Relaxed structures: Mo4WAl

In Mo4WAl, a fraction x of the Mo atoms was replaced by Nb. Every composition used one cell of 6 atoms with 4 of these sites, and the atoms and the lattice relaxed.

Mo4WAl (C2/m), relaxed in HSE12s:
{"group": "C2/m", "cell": {"a": 9.85, "b": 3.128, "c": 6.282, "beta": 108.84}, "sites": [["Al", "2c", 0, 0, 0.5], ["Mo", "4i", 0.1692, 0.5, 0.8391], ["Mo", "4i", 0.1753, 0.5, 0.3333], ["W", "2a", 0, 0, 0]]}

NbMo3WAl (Cm), relaxed in PBEsol:
{"group": "Cm", "cell": {"a": 9.865, "b": 3.147, "c": 6.403, "beta": 109.02}, "sites": [["Al", "2a", 0.0036, 0, 0.4956], ["Mo", "2a", 0.1638, 0.5, 0.8412], ["Mo", "2a", 0.1737, 0.5, 0.3265], ["Mo", "2a", 0.3334, 0, 0.1614], ["Nb", "2a", 0.3239, 0, 0.668], ["W", "2a", 0.0016, 0, 0.0073]]}

NbMo3WAl (Cm), relaxed in HSE06:
{"group": "Cm", "cell": {"a": 9.871, "b": 3.155, "c": 6.44, "beta": 108.89}, "sites": [["Al", "2a", 0.4959, 0.5, 0.5057], ["Mo", "2a", 0.1671, 0.5, 0.8391], ["Mo", "2a", 0.325, 0, 0.6743], ["Mo", "2a", 0.3369, 0, 0.1591], ["Nb", "2a", 0.1771, 0.5, 0.3313], ["W", "2a", 0.498, 0.5, 0.9905]]}

NbMo3WAl (Cm), relaxed in HSE12s:
{"group": "Cm", "cell": {"a": 9.853, "b": 3.152, "c": 6.43, "beta": 108.8}, "sites": [["Al", "2a", 0.4958, 0.5, 0.5061], ["Mo", "2a", 0.1673, 0.5, 0.8391], ["Mo", "2a", 0.3249, 0, 0.6744], ["Mo", "2a", 0.3369, 0, 0.1591], ["Nb", "2a", 0.1772, 0.5, 0.3312], ["W", "2a", 0.498, 0.5, 0.9901]]}

Nb2Mo2WAl (Cm), relaxed in PBEsol:
{"group": "Cm", "cell": {"a": 9.88, "b": 3.193, "c": 6.442, "beta": 108.17}, "sites": [["Al", "2a", 0.0074, 0, 0.5048], ["Mo", "2a", 0.16, 0.5, 0.8365], ["Mo", "2a", 0.1725, 0.5, 0.3263], ["Nb", "2a", 0.3217, 0, 0.6674], ["Nb", "2a", 0.3356, 0, 0.1646], ["W", "2a", 0.0028, 0, 0.0004]]}

Nb2Mo2WAl (Cm), relaxed in HSE06:
{"group": "Cm", "cell": {"a": 9.856, "b": 3.21, "c": 6.482, "beta": 107.71}, "sites": [["Al", "2a", 0.008, 0, 0.504], ["Mo", "2a", 0.1582, 0.5, 0.8345], ["Mo", "2a", 0.1736, 0.5, 0.3265], ["Nb", "2a", 0.321, 0, 0.6683], ["Nb", "2a", 0.3356, 0, 0.1664], ["W", "2a", 0.0036, 0, 0.0004]]}

Nb2Mo2WAl (Cm), relaxed in HSE12s:
{"group": "Cm", "cell": {"a": 9.842, "b": 3.208, "c": 6.473, "beta": 107.59}, "sites": [["Al", "2a", 0.0082, 0, 0.5037], ["Mo", "2a", 0.1581, 0.5, 0.834], ["Mo", "2a", 0.1734, 0.5, 0.3264], ["Nb", "2a", 0.321, 0, 0.6685], ["Nb", "2a", 0.3354, 0, 0.1669], ["W", "2a", 0.0039, 0, 0.0005]]}

Nb3MoWAl (Cm), relaxed in PBEsol:
{"group": "Cm", "cell": {"a": 9.87, "b": 3.239, "c": 6.529, "beta": 108.05}, "sites": [["Al", "2a", 0.4938, 0.5, 0.5116], ["Mo", "2a", 0.3237, 0, 0.6711], ["Nb", "2a", 0.1638, 0.5, 0.8314], ["Nb", "2a", 0.1734, 0.5, 0.3303], ["Nb", "2a", 0.3461, 0, 0.1678], ["W", "2a", 0.4992, 0.5, 0.9878]]}

Nb3MoWAl (Cm), relaxed in HSE06:
{"group": "Cm", "cell": {"a": 9.893, "b": 3.253, "c": 6.577, "beta": 108.04}, "sites": [["Al", "2a", 0.4921, 0.5, 0.5158], ["Mo", "2a", 0.3233, 0, 0.6703], ["Nb", "2a", 0.1653, 0.5, 0.8298], ["Nb", "2a", 0.171, 0.5, 0.3293], ["Nb", "2a", 0.3492, 0, 0.1698], ["W", "2a", 0.4991, 0.5, 0.985]]}

Nb3MoWAl (Cm), relaxed in HSE12s:
{"group": "Cm", "cell": {"a": 9.89, "b": 3.249, "c": 6.571, "beta": 108.06}, "sites": [["Al", "2a", 0.4918, 0.5, 0.5162], ["Mo", "2a", 0.3234, 0, 0.6702], ["Nb", "2a", 0.1656, 0.5, 0.8295], ["Nb", "2a", 0.1708, 0.5, 0.3297], ["Nb", "2a", 0.3493, 0, 0.1698], ["W", "2a", 0.4991, 0.5, 0.9847]]}

Nb4WAl (C2/m), relaxed in PBEsol:
{"group": "C2/m", "cell": {"a": 9.914, "b": 3.291, "c": 6.547, "beta": 107.3}, "sites": [["Al", "2c", 0, 0, 0.5], ["Nb", "4i", 0.1579, 0.5, 0.8338], ["Nb", "4i", 0.1725, 0.5, 0.3255], ["W", "2a", 0, 0, 0]]}

Nb4WAl (C2/m), relaxed in HSE06:
{"group": "C2/m", "cell": {"a": 9.985, "b": 3.32, "c": 6.524, "beta": 106.8}, "sites": [["Al", "2c", 0, 0, 0.5], ["Nb", "4i", 0.1577, 0.5, 0.8319], ["Nb", "4i", 0.1705, 0.5, 0.3259], ["W", "2a", 0, 0, 0]]}

Nb4WAl (C2/m), relaxed in HSE12s:
{"group": "C2/m", "cell": {"a": 10.014, "b": 3.324, "c": 6.492, "beta": 106.83}, "sites": [["Al", "2c", 0, 0, 0.5], ["Nb", "4i", 0.1579, 0.5, 0.832], ["Nb", "4i", 0.1699, 0.5, 0.3258], ["W", "2a", 0, 0, 0]]}
